Relaxed structures: Sn2GeSi

In Sn2GeSi, one Sn atom in 16 (next to 2 Ge and 2 Sn) was replaced by P, Sb or Bi. All runs used one cell of 32 atoms, in which the atoms and the lattice relaxed.

Sn2GeSi (I212121), relaxed in r2SCAN (our DFT code):
{"group": "I2_12_12_1", "cell": {"a": 6.067, "b": 6.069, "c": 12.055}, "sites": [["Ge", "4b", 0.25, 0.0311, 0], ["Si", "4c", 0, 0.25, 0.885], ["Sn", "4a", 0.2177, 0.5, 0.75], ["Sn", "4c", 0, 0.25, 0.3824]]}

Sn2GeSi (I212121), relaxed in LDA (CP2K):
{"group": "I2_12_12_1", "cell": {"a": 5.964, "b": 5.965, "c": 11.835}, "sites": [["Ge", "4b", 0.25, 0.0295, 0], ["Si", "4c", 0, 0.25, 0.8842], ["Sn", "4a", 0.2203, 0.5, 0.75], ["Sn", "4c", 0, 0.25, 0.382]]}

P substituting for Sn (next to 2 Ge and 2 Sn) in Sn2GeSi (I212121), 1 in 16, relaxed in r2SCAN (our DFT code):
32
Lattice="6.0803 6.0736 0 -6.0402 6.0335 0 -0.02 -6.0536 11.9282" pbc="T T T"
Sn 1.463 2.939 0.109
Sn -1.433 6.141 0.109
P 0.015 4.54 1.617
Si 3.055 7.577 1.588
Sn 0.035 10.594 1.59
Si -3.005 7.557 1.653
Ge -1.618 3.076 2.851
Ge 1.648 6.005 2.851
Ge 4.364 3.038 3.004
Ge -4.334 6.042 3.004
Si -2.946 4.536 4.313
Si 2.976 4.544 4.313
Sn 0.008 1.564 4.356
Sn 0.022 7.517 4.356
Sn -1.558 -0.171 5.887
Sn -4.492 3.178 5.887
Sn 1.506 3.248 5.997
Sn -1.476 5.833 5.997
Si -0.005 -1.513 7.479
Sn -3.025 1.503 7.548
Sn 3.035 1.523 7.543
Si 0.015 4.54 7.675
Ge -1.319 -3.016 8.903
Ge 1.309 -0.01 8.903
Ge -1.347 2.977 9.015
Ge 1.377 6.103 9.015
Si -0.019 -4.472 10.361
Sn -2.998 -1.542 10.369
Sn 2.988 -1.485 10.369
Si 0.009 1.445 10.361
Sn 4.55 0.217 11.915
Sn 1.52 2.83 11.915

P substituting for Sn (next to 2 Ge and 2 Sn) in Sn2GeSi (I212121), 1 in 16, relaxed in PBEsol (our DFT code):
32
Lattice="6.0621 6.0567 0 -6.0279 6.0225 0 -0.0171 -6.0396 11.8701" pbc="T T T"
Sn 1.458 2.935 0.114
Sn -1.433 6.125 0.114
P 0.013 4.53 1.611
Si -3.001 7.541 1.645
Si 3.044 7.558 1.585
Sn 0.03 10.569 1.583
Ge -1.605 3.075 2.832
Ge 1.631 5.984 2.832
Ge 4.351 3.03 2.992
Ge -4.325 6.03 2.992
Sn 0.01 1.564 4.335
Si -2.933 4.529 4.288
Si 2.958 4.531 4.288
Sn 0.016 7.495 4.335
Sn -1.56 -0.17 5.85
Sn -4.476 3.172 5.85
Sn 1.498 3.246 5.976
Sn -1.472 5.813 5.976
Si -0.004 -1.51 7.428
Sn -3.018 1.501 7.512
Sn 3.027 1.518 7.507
Si 0.013 4.53 7.652
Ge -1.309 -3.009 8.852
Ge 1.301 -0.011 8.852
Ge -1.348 2.967 8.978
Ge 1.373 6.093 8.978
Si -0.015 -4.456 10.312
Sn -2.985 -1.539 10.314
Sn 2.977 -1.48 10.314
Si 0.007 1.436 10.312
Sn 4.537 0.218 11.855
Sn 1.516 2.819 11.855

P substituting for Sn (next to 2 Ge and 2 Sn) in Sn2GeSi (I212121), 1 in 16, relaxed in LDA (CP2K):
32
Lattice="5.9761 5.9702 0 -5.9387 5.9328 0 -0.0187 -5.9515 11.7037" pbc="T T T"
Sn 1.441 2.894 0.102
Sn -1.413 6.034 0.102
P 0.014 4.464 1.589
Si -2.955 7.43 1.612
Si 3.002 7.449 1.552
Sn 0.033 10.415 1.551
Ge -1.588 3.021 2.801
Ge 1.616 5.907 2.801
Ge 4.3 2.987 2.947
Ge -4.272 5.94 2.947
Si -2.899 4.458 4.242
Si 2.928 4.469 4.242
Sn 0.007 1.538 4.279
Sn 0.021 7.39 4.279
Sn -1.531 -0.151 5.778
Sn -4.417 3.108 5.778
Sn 1.479 3.178 5.883
Sn -1.451 5.749 5.883
Si -0.005 -1.488 7.329
Sn -2.974 1.479 7.402
Sn 2.983 1.497 7.392
Si 0.014 4.464 7.521
Ge -1.306 -2.967 8.734
Ge 1.296 -0.008 8.734
Ge -1.337 2.93 8.845
Ge 1.365 5.997 8.845
Si -0.018 -4.401 10.172
Sn -2.943 -1.515 10.182
Sn 2.933 -1.46 10.182
Si 0.009 1.425 10.172
Sn 4.47 0.198 11.691
Sn 1.497 2.796 11.691

Sb substituting for Sn (next to 2 Ge and 2 Sn) in Sn2GeSi (I212121), 1 in 16, relaxed in r2SCAN (our DFT code):
32
Lattice="6.124 6.1105 0 -6.0822 6.0688 0 -0.0209 -6.0897 12.0266" pbc="T T T"
Sb 0.016 4.567 1.648
Si 3.078 7.623 1.59
Sn 0.037 10.657 1.608
Si -3.025 7.602 1.652
Ge -1.76 2.985 3.009
Ge 4.403 3.063 3.016
Ge -4.371 6.072 3.016
Ge 1.791 6.149 3.009
Sn 0.003 1.527 4.425
Si -3.036 4.553 4.392
Si 3.067 4.581 4.392
Sn 0.028 7.608 4.425
Sn -1.532 -0.195 6.008
Sn -4.561 3.219 6.008
Sn 1.53 3.259 6.01
Sn -1.498 5.875 6.01
Si -0.005 -1.522 7.627
Sn -3.046 1.512 7.614
Sn 3.057 1.533 7.59
Si 0.016 4.567 7.656
Ge -1.344 -3.052 9
Ge 1.334 0.007 9
Ge -1.331 3.031 9.029
Ge 1.362 6.104 9.029
Si -0.025 -4.558 10.406
Sn -3.061 -1.558 10.424
Sn 3.05 -1.487 10.424
Si 0.015 1.513 10.406
Sn 1.541 -3.237 12.005
Sn -1.552 0.193 12.005
Sn 4.592 0.208 12.023
Sn 1.521 2.857 12.023

Sb substituting for Sn (next to 2 Ge and 2 Sn) in Sn2GeSi (I212121), 1 in 16, relaxed in PBEsol (our DFT code):
32
Lattice="6.0898 6.0794 0 -6.0852 6.0748 0 -0.0023 -6.0771 11.986" pbc="T T T"
Sb 0.002 4.558 1.619
Si -3.041 7.595 1.649
Si 3.047 7.598 1.585
Sn 0.004 10.635 1.595
Ge -1.745 2.993 3.017
Ge 4.381 3.047 3.006
Ge -4.378 6.068 3.006
Ge 1.748 6.123 3.017
Sn 0.012 1.522 4.411
Si -3.035 4.561 4.375
Si 3.039 4.555 4.375
Sn -0.009 7.594 4.411
Sn -1.534 -0.189 5.985
Sn -4.553 3.225 5.985
Sn 1.516 3.25 6.004
Sn -1.513 5.866 6.004
Si -0.001 -1.519 7.587
Sn -3.043 1.518 7.589
Sn 3.044 1.52 7.571
Si 0.002 4.558 7.636
Ge -1.325 -3.041 8.967
Ge 1.324 0.002 8.967
Ge -1.337 3.027 9.004
Ge 1.34 6.089 9.004
Si -0.011 -4.546 10.367
Sn -3.047 -1.549 10.375
Sn 3.046 -1.49 10.375
Si 0.01 1.508 10.367
Sn 1.557 -3.242 11.963
Sn -1.558 0.203 11.963
Sn 4.578 0.197 11.984
Sn 1.511 2.844 11.984

Sb substituting for Sn (next to 2 Ge and 2 Sn) in Sn2GeSi (I212121), 1 in 16, relaxed in LDA (CP2K):
32
Lattice="6.0253 6.0141 0 -5.975 5.9637 0 -0.0251 -5.9889 11.7837" pbc="T T T"
Si 3.031 7.499 1.543
Sb 0.019 4.492 1.618
Si -2.969 7.474 1.611
Sn 0.044 10.481 1.57
Ge -1.724 2.927 2.955
Ge 4.339 3.016 2.953
Ge -4.302 5.967 2.953
Ge 1.762 6.056 2.955
Sn 0.006 1.499 4.345
Si -2.982 4.477 4.315
Si 3.02 4.506 4.315
Sn 0.031 7.485 4.345
Sn -1.506 -0.179 5.887
Sn -4.482 3.148 5.887
Sn 1.505 3.191 5.888
Sn -1.468 5.792 5.888
Sn 3.006 1.51 7.431
Si -0.006 -1.497 7.466
Sn -2.994 1.485 7.454
Si 0.019 4.492 7.495
Ge -1.334 -3.003 8.815
Ge 1.321 0.009 8.815
Ge -1.318 2.98 8.843
Ge 1.356 6.004 8.843
Si -0.028 -4.485 10.203
Sn -3.008 -1.533 10.221
Sn 2.996 -1.462 10.221
Si 0.016 1.49 10.203
Sn 1.515 -3.176 11.757
Sn -1.528 0.182 11.757
Sn 4.515 0.192 11.777
Sn 1.497 2.828 11.777

Bi substituting for Sn (next to 2 Ge and 2 Sn) in Sn2GeSi (I212121), 1 in 16, relaxed in r2SCAN (our DFT code):
32
Lattice="6.1259 6.1113 0 -6.0956 6.081 0 -0.0151 -6.0962 12.0627" pbc="T T T"
Si -3.036 7.613 1.643
Si 3.074 7.628 1.59
Sn 0.027 10.668 1.609
Bi 0.011 4.572 1.661
Ge 4.407 3.064 3.019
Ge -4.384 6.081 3.019
Ge -1.807 2.953 3.066
Ge 1.83 6.191 3.066
Sn 0.001 1.514 4.446
Si -3.067 4.556 4.416
Si 3.089 4.588 4.416
Sn 0.022 7.63 4.446
Sn 1.533 3.26 6.016
Sn -1.511 5.885 6.016
Sn -1.518 -0.203 6.052
Sn -4.585 3.236 6.052
Sn -3.052 1.516 7.634
Sn 3.059 1.532 7.607
Si -0.004 -1.524 7.681
Si 0.011 4.572 7.651
Ge -1.348 -3.06 9.038
Ge 1.341 0.012 9.038
Ge -1.329 3.048 9.037
Ge 1.352 6.097 9.037
Si -0.019 -4.581 10.423
Sn -3.073 -1.554 10.448
Sn 3.065 -1.494 10.448
Si 0.011 1.533 10.423
Sn 1.567 -3.273 12.005
Sn -1.574 0.225 12.005
Sn 4.6 0.201 12.061
Sn 1.518 2.862 12.061

Bi substituting for Sn (next to 2 Ge and 2 Sn) in Sn2GeSi (I212121), 1 in 16, relaxed in PBEsol (our DFT code):
32
Lattice="6.1001 6.088 0 -6.0923 6.0803 0 -0.0039 -6.0842 12.01" pbc="T T T"
Sn 4.592 6.28 0.002
Sn 1.514 8.935 0.002
Bi 0.003 4.563 1.627
Si -3.043 7.603 1.643
Si 3.053 7.607 1.588
Sn 0.007 10.647 1.601
Ge 4.39 3.053 3.007
Ge -4.384 6.073 3.007
Ge -1.791 2.96 3.063
Ge 1.796 6.166 3.063
Sn 0.008 1.512 4.426
Si -3.061 4.558 4.395
Si 3.066 4.568 4.395
Sn -0.002 7.614 4.426
Sn -1.52 -0.197 6.021
Sn -4.574 3.235 6.021
Sn 1.525 3.252 6
Sn -1.519 5.875 6
Si -0.001 -1.521 7.636
Sn -3.047 1.519 7.604
Sn 3.049 1.523 7.581
Si 0.003 4.563 7.621
Ge -1.335 -3.051 8.998
Ge 1.333 0.009 8.998
Ge -1.331 3.044 9
Ge 1.337 6.083 9
Si -0.01 -4.572 10.376
Sn -3.063 -1.549 10.394
Sn 3.062 -1.493 10.394
Si 0.008 1.53 10.376
Sn 1.583 -3.28 11.948
Sn -1.585 0.238 11.948

Bi substituting for Sn (next to 2 Ge and 2 Sn) in Sn2GeSi (I212121), 1 in 16, relaxed in LDA (CP2K):
32
Lattice="6.0288 6.0155 0 -5.9854 5.9721 0 -0.0217 -5.9938 11.8251" pbc="T T T"
Si 3.031 7.503 1.54
Bi 0.016 4.495 1.636
Si -2.976 7.481 1.605
Sn 0.038 10.489 1.575
Ge -1.772 2.891 3.009
Ge 4.343 3.018 2.957
Ge -4.311 5.973 2.957
Ge 1.804 6.099 3.009
Si -3.011 4.477 4.34
Si 3.044 4.513 4.34
Sn 0.004 1.485 4.366
Sn 0.029 7.506 4.366
Sn -1.491 -0.188 5.933
Sn -4.505 3.163 5.933
Sn 1.509 3.191 5.895
Sn -1.477 5.799 5.895
Si -0.005 -1.498 7.526
Sn -2.998 1.488 7.476
Sn 3.009 1.509 7.451
Si 0.016 4.495 7.495
Ge -1.34 -3.011 8.857
Ge 1.329 0.015 8.857
Ge -1.316 2.994 8.857
Ge 1.348 5.997 8.857
Si -0.024 -4.505 10.226
Si 0.013 1.508 10.226
Sn -3.021 -1.53 10.25
Sn 3.01 -1.467 10.25
Sn 1.537 -3.205 11.765
Sn -1.548 0.208 11.765
Sn 4.524 0.185 11.819
Sn 1.494 2.833 11.819
